Relaxed structures: Zn7S4Se3

In Zn7S4Se3, one Se atom in 9 (site 1 of 3) was replaced by P, As or Te. All runs used one cell of 42 atoms, in which the atoms and the lattice relaxed.

Zn7S4Se3 (R3m), relaxed in r2SCAN+rVV10:
{"group": "R3m", "cell": {"a": 3.874, "c": 66.705}, "sites": [["S", "3a", 0, 0, 0.0338], ["S", "3a", 0, 0, 0.3213], ["S", "3a", 0, 0, 0.8461], ["S", "3a", 0, 0, 0.9419], ["Se", "3a", 0, 0, 0.4645], ["Se", "3a", 0, 0, 0.5604], ["Se", "3a", 0, 0, 0.748], ["Zn", "3a", 0, 0, 0.2863], ["Zn", "3a", 0, 0, 0.428], ["Zn", "3a", 0, 0, 0.5238], ["Zn", "3a", 0, 0, 0.7114], ["Zn", "3a", 0, 0, 0.8113], ["Zn", "3a", 0, 0, 0.9071], ["Zn", "3a", 0, 0, 0.9989]]}

P substituting for Se (site 1 of 3) in Zn7S4Se3 (R3m), 1 in 9, relaxed in r2SCAN:
42
Lattice="0 6.7081 0 5.8094 -3.354 0 -1.9365 -1.118 -22.3723" pbc="T T T"
S 1.932 -1.116 -20.099
S 0 2.231 -20.099
S 3.877 2.238 -20.099
Zn 3.873 0 -19.381
Zn 1.936 3.354 -19.381
Zn 0 0 -19.255
P 0 0 -16.941
Se 3.873 0 -16.898
Se 1.936 3.354 -16.898
Zn 3.975 -2.295 -16.043
Zn 1.834 1.059 -16.043
Zn 0 4.59 -16.043
Se 3.873 -2.236 -13.585
Se 1.937 1.118 -13.585
Se 0 4.472 -13.585
Zn 0 0 -12.654
Zn 3.873 0 -12.662
Zn 1.937 3.354 -12.662
S 0 0 -10.329
S 3.873 0 -10.335
S 1.936 3.354 -10.335
Zn 3.872 -2.236 -9.583
Zn 1.937 1.118 -9.583
Zn 0 4.471 -9.583
Se 3.873 -2.236 -7.133
Se 1.937 1.118 -7.133
Se 0 4.472 -7.133
Zn 0 0 -6.224
Zn 3.873 0 -6.223
Zn 1.937 3.354 -6.223
S 0 0 -3.903
S 3.873 0 -3.902
S 1.936 3.354 -3.902
Zn 1.936 -1.118 -3.146
Zn 0 2.236 -3.146
Zn 3.873 2.236 -3.146
S 1.936 -1.118 -0.81
S 0 2.236 -0.81
S 3.873 2.236 -0.81
Zn 0.002 0.001 -0.058
Zn 3.871 0.001 -0.058
Zn 1.937 3.352 -0.058

P substituting for Se (site 1 of 3) in Zn7S4Se3 (R3m), 1 in 9, relaxed in PBEsol:
42
Lattice="0 6.665 0 5.7721 -3.3325 0 -1.9241 -1.1109 -22.2463" pbc="T T T"
S 1.919 -1.108 -19.987
S 0 2.216 -19.987
S 3.853 2.224 -19.987
Zn 3.848 0 -19.273
Zn 1.924 3.332 -19.273
Zn 0 0 -19.156
P 0 0 -16.853
Se 3.848 0 -16.807
Se 1.924 3.332 -16.807
Zn 3.949 -2.28 -15.954
Zn 1.823 1.052 -15.954
Zn 0 4.56 -15.954
Se 3.848 -2.221 -13.512
Se 1.925 1.111 -13.512
Se 0 4.443 -13.512
Zn 0 0 -12.58
Zn 3.848 0 -12.587
Zn 1.924 3.333 -12.587
S 0 0 -10.269
S 3.848 0 -10.274
S 1.924 3.332 -10.274
Zn 3.847 -2.221 -9.53
Zn 1.925 1.111 -9.53
Zn 0 4.442 -9.53
Se 3.848 -2.221 -7.094
Se 1.925 1.111 -7.093
Se 0 4.443 -7.094
Zn 0 0 -6.184
Zn 3.848 0 -6.182
Zn 1.924 3.333 -6.182
S 0 0 -3.877
S 3.848 0 -3.876
S 1.924 3.333 -3.876
Zn 1.924 -1.111 -3.127
Zn 0 2.221 -3.127
Zn 3.848 2.222 -3.127
S 1.924 -1.111 -0.804
S 0 2.222 -0.804
S 3.848 2.222 -0.804
Zn 0.001 0.001 -0.059
Zn 3.847 0.001 -0.059
Zn 1.924 3.331 -0.059

P substituting for Se (site 1 of 3) in Zn7S4Se3 (R3m), 1 in 9, relaxed in r2SCAN+rVV10:
42
Lattice="0 6.6784 0 5.7837 -3.3392 0 -1.9279 -1.1131 -22.2905" pbc="T T T"
S 1.923 -1.11 -20.026
S 0 2.221 -20.026
S 3.86 2.229 -20.026
Zn 3.856 0 -19.309
Zn 1.928 3.339 -19.309
Zn 0 0 -19.187
P 0 0 -16.882
Se 3.856 0 -16.837
Se 1.928 3.339 -16.837
Zn 3.957 -2.285 -15.983
Zn 1.826 1.054 -15.983
Zn 0 4.569 -15.983
Se 3.856 -2.226 -13.537
Se 1.929 1.114 -13.537
Se 0 4.452 -13.537
Zn 0 0 -12.608
Zn 3.856 0 -12.614
Zn 1.928 3.339 -12.614
S 0 0 -10.292
S 3.856 0 -10.297
S 1.928 3.339 -10.297
Zn 3.855 -2.226 -9.548
Zn 1.928 1.113 -9.548
Zn 0 4.451 -9.548
Se 3.856 -2.226 -7.109
Se 1.928 1.113 -7.108
Se 0 4.452 -7.109
Zn 0 0 -6.2
Zn 3.856 0 -6.199
Zn 1.928 3.339 -6.199
S 0 0 -3.888
S 3.856 0 -3.887
S 1.928 3.339 -3.887
Zn 1.928 -1.113 -3.134
Zn 0 2.226 -3.134
Zn 3.856 2.226 -3.134
S 1.928 -1.113 -0.807
S 0 2.226 -0.807
S 3.856 2.226 -0.807
Zn 0.001 0.001 -0.058
Zn 3.854 0.001 -0.058
Zn 1.928 3.338 -0.058

As substituting for Se (site 1 of 3) in Zn7S4Se3 (R3m), 1 in 9, relaxed in r2SCAN:
42
Lattice="0 6.7192 0 5.819 -3.3596 0 -1.9398 -1.1199 -22.4271" pbc="T T T"
S 1.945 -1.123 -20.175
S 0 2.245 -20.175
S 3.874 2.237 -20.175
Zn 0 0 -19.384
Zn 3.879 0 -19.444
Zn 1.94 3.36 -19.444
As 0 0 -16.991
Se 3.879 0 -16.949
Se 1.939 3.36 -16.949
Zn 3.926 -2.267 -16.036
Zn 1.892 1.092 -16.037
Zn 0 4.534 -16.036
Se 3.872 -2.235 -13.586
Se 1.947 1.124 -13.587
Se 0 4.471 -13.586
Zn 0 0 -12.682
Zn 3.879 0 -12.663
Zn 1.94 3.36 -12.663
S 0 0 -10.349
S 3.879 0 -10.338
S 1.94 3.359 -10.338
Zn 3.882 -2.241 -9.596
Zn 1.937 1.118 -9.596
Zn 0 4.482 -9.596
Se 3.88 -2.24 -7.144
Se 1.939 1.119 -7.144
Se 0 4.48 -7.144
Zn 0 0 -6.239
Zn 3.88 0 -6.241
Zn 1.94 3.36 -6.241
S -0.001 0 -3.916
S 3.88 0 -3.917
S 1.94 3.36 -3.917
Zn 1.94 -1.119 -3.166
Zn 0.001 2.239 -3.166
Zn 3.878 2.239 -3.166
S 1.94 -1.117 -0.828
S 0.003 2.238 -0.828
S 3.877 2.238 -0.828
Zn -0.003 -0.002 -0.082
Zn 3.883 -0.002 -0.081
Zn 1.94 3.364 -0.081

As substituting for Se (site 1 of 3) in Zn7S4Se3 (R3m), 1 in 9, relaxed in PBEsol:
42
Lattice="0.0001 6.6769 0 5.7824 -3.3384 0 -1.9277 -1.113 -22.304" pbc="T T T"
S 1.932 -1.116 -20.067
S 0 2.231 -20.067
S 3.85 2.223 -20.067
Zn 0 0 -19.29
Zn 3.855 0 -19.339
Zn 1.927 3.338 -19.339
As 0 0 -16.905
Se 3.855 0 -16.861
Se 1.927 3.338 -16.861
Zn 3.9 -2.252 -15.948
Zn 1.882 1.087 -15.948
Zn -0.001 4.503 -15.948
Se 3.847 -2.221 -13.514
Se 1.935 1.117 -13.514
Se 0 4.442 -13.514
Zn 0 0 -12.609
Zn 3.855 0 -12.588
Zn 1.928 3.338 -12.588
S 0 0 -10.291
S 3.855 0 -10.277
S 1.927 3.338 -10.277
Zn 3.858 -2.227 -9.544
Zn 1.924 1.111 -9.544
Zn 0 4.454 -9.544
Se 3.856 -2.226 -7.106
Se 1.927 1.112 -7.105
Se 0 4.452 -7.106
Zn 0 0 -6.199
Zn 3.855 0 -6.201
Zn 1.928 3.339 -6.201
S -0.001 0 -3.891
S 3.856 0 -3.893
S 1.927 3.339 -3.893
Zn 1.928 -1.112 -3.148
Zn 0.001 2.225 -3.148
Zn 3.853 2.225 -3.148
S 1.928 -1.109 -0.823
S 0.003 2.224 -0.823
S 3.852 2.224 -0.823
Zn -0.004 -0.002 -0.083
Zn 3.859 -0.002 -0.083
Zn 1.928 3.344 -0.083

As substituting for Se (site 1 of 3) in Zn7S4Se3 (R3m), 1 in 9, relaxed in r2SCAN+rVV10:
42
Lattice="0 6.6891 0 5.793 -3.3445 0 -1.9311 -1.1149 -22.3441" pbc="T T T"
S 1.936 -1.118 -20.1
S 0 2.235 -20.1
S 3.857 2.227 -20.1
Zn 3.862 0 -19.37
Zn 1.931 3.344 -19.37
Zn 0 0 -19.316
As 0 0 -16.932
Se 3.862 0 -16.887
Se 1.931 3.344 -16.887
Zn 3.909 -2.257 -15.976
Zn 1.884 1.088 -15.976
Zn 0 4.513 -15.976
Se 3.854 -2.225 -13.538
Se 1.939 1.119 -13.539
Se 0 4.451 -13.538
Zn 0 0 -12.635
Zn 3.862 0 -12.615
Zn 1.931 3.345 -12.615
S 0 0 -10.312
S 3.862 0 -10.299
S 1.931 3.344 -10.299
Zn 3.865 -2.231 -9.561
Zn 1.928 1.113 -9.56
Zn 0 4.462 -9.561
Se 3.863 -2.23 -7.12
Se 1.93 1.114 -7.119
Se 0 4.46 -7.12
Zn 0 0 -6.213
Zn 3.862 0 -6.216
Zn 1.931 3.345 -6.216
S -0.001 0 -3.901
S 3.863 0 -3.902
S 1.931 3.345 -3.902
Zn 1.931 -1.114 -3.154
Zn 0.001 2.23 -3.154
Zn 3.861 2.229 -3.154
S 1.931 -1.111 -0.825
S 0.003 2.228 -0.825
S 3.859 2.228 -0.824
Zn -0.004 -0.002 -0.081
Zn 3.866 -0.002 -0.081
Zn 1.931 3.349 -0.081

Te substituting for Se (site 1 of 3) in Zn7S4Se3 (R3m), 1 in 9, relaxed in r2SCAN:
42
Lattice="0 6.7665 0 5.86 -3.3833 0 -1.9535 -1.1279 -22.4104" pbc="T T T"
S 1.967 -1.136 -20.183
S 3.892 2.247 -20.184
S 0 2.272 -20.183
Zn 0 0 -19.52
Zn 3.906 0 -19.427
Zn 1.953 3.383 -19.427
Se 3.906 0 -16.952
Se 1.953 3.383 -16.952
Te 0 0 -16.925
Zn 3.8 -2.194 -15.979
Zn 2.06 1.189 -15.979
Zn 0 4.388 -15.979
Se 3.887 -2.244 -13.536
Se 1.973 1.139 -13.536
Se 0 4.488 -13.536
Zn 0 0 -12.691
Zn 3.907 0 -12.624
Zn 1.953 3.383 -12.624
S 0 0 -10.341
S 3.906 0 -10.298
S 1.953 3.383 -10.298
Zn 3.914 -2.26 -9.586
Zn 1.945 1.123 -9.585
Zn 0 4.52 -9.586
Se 3.909 -2.257 -7.128
Se 1.951 1.126 -7.127
Se 0 4.514 -7.128
Zn 0 0 -6.239
Zn 3.907 0 -6.247
Zn 1.953 3.384 -6.247
S -0.001 -0.001 -3.911
S 3.908 -0.001 -3.917
S 1.953 3.384 -3.917
Zn 1.954 -1.127 -3.182
Zn 0.001 2.256 -3.182
Zn 3.904 2.254 -3.182
S 1.954 -1.121 -0.839
S 0.006 2.253 -0.839
S 3.901 2.252 -0.839
Zn -0.01 -0.006 -0.113
Zn 3.916 -0.006 -0.112
Zn 1.953 3.394 -0.112

Te substituting for Se (site 1 of 3) in Zn7S4Se3 (R3m), 1 in 9, relaxed in PBEsol:
42
Lattice="0 6.7239 0.0001 5.8231 -3.3619 0.0001 -1.9414 -1.1209 -22.2801" pbc="T T T"
S 1.954 -1.129 -20.067
S 3.868 2.233 -20.067
S 0 2.257 -20.067
Zn -0.001 0 -19.409
Zn 3.882 0 -19.32
Zn 1.941 3.362 -19.32
Se 3.882 0 -16.861
Se 1.941 3.362 -16.861
Te 0 0 -16.829
Zn 3.774 -2.18 -15.886
Zn 2.048 1.182 -15.886
Zn 0 4.359 -15.886
Se 3.862 -2.23 -13.458
Se 1.961 1.132 -13.459
Se 0 4.459 -13.458
Zn 0 0 -12.617
Zn 3.882 0 -12.546
Zn 1.941 3.362 -12.546
S 0 0 -10.281
S 3.882 0 -10.234
S 1.941 3.362 -10.234
Zn 3.89 -2.246 -9.532
Zn 1.932 1.116 -9.531
Zn 0 4.492 -9.532
Se 3.885 -2.243 -7.087
Se 1.938 1.119 -7.086
Se 0 4.486 -7.087
Zn 0 0 -6.197
Zn 3.882 0 -6.207
Zn 1.941 3.362 -6.207
S -0.001 -0.001 -3.885
S 3.883 -0.001 -3.891
S 1.941 3.363 -3.891
Zn 1.942 -1.12 -3.163
Zn 0.001 2.242 -3.163
Zn 3.879 2.24 -3.163
S 1.942 -1.114 -0.833
S 0.006 2.238 -0.833
S 3.876 2.238 -0.833
Zn -0.009 -0.005 -0.113
Zn 3.891 -0.005 -0.112
Zn 1.941 3.373 -0.112

Te substituting for Se (site 1 of 3) in Zn7S4Se3 (R3m), 1 in 9, relaxed in r2SCAN+rVV10:
42
Lattice="0 6.7367 0 5.8341 -3.3683 0 -1.9449 -1.1229 -22.3238" pbc="T T T"
S 1.959 -1.131 -20.105
S 3.875 2.237 -20.105
S 0 2.262 -20.105
Zn 0 0 -19.446
Zn 3.889 0 -19.352
Zn 1.945 3.368 -19.352
Te 0 0 -16.861
Se 3.889 0 -16.89
Se 1.944 3.368 -16.89
Zn 3.781 -2.184 -15.916
Zn 2.052 1.185 -15.916
Zn 0 4.367 -15.916
Se 3.869 -2.234 -13.485
Se 1.965 1.134 -13.485
Se 0 4.468 -13.485
Zn 0 0 -12.643
Zn 3.889 0 -12.573
Zn 1.945 3.368 -12.573
S 0 0 -10.303
S 3.889 0 -10.256
S 1.945 3.368 -10.256
Zn 3.898 -2.25 -9.549
Zn 1.936 1.118 -9.548
Zn 0 4.501 -9.549
Se 3.892 -2.247 -7.102
Se 1.942 1.121 -7.101
Se 0 4.495 -7.102
Zn 0 0 -6.212
Zn 3.89 0 -6.222
Zn 1.945 3.369 -6.222
S -0.001 -0.001 -3.895
S 3.89 -0.001 -3.901
S 1.945 3.37 -3.901
Zn 1.946 -1.122 -3.17
Zn 0.002 2.246 -3.17
Zn 3.887 2.244 -3.17
S 1.945 -1.116 -0.835
S 0.006 2.243 -0.835
S 3.883 2.242 -0.835
Zn -0.01 -0.006 -0.112
Zn 3.899 -0.006 -0.111
Zn 1.945 3.38 -0.111
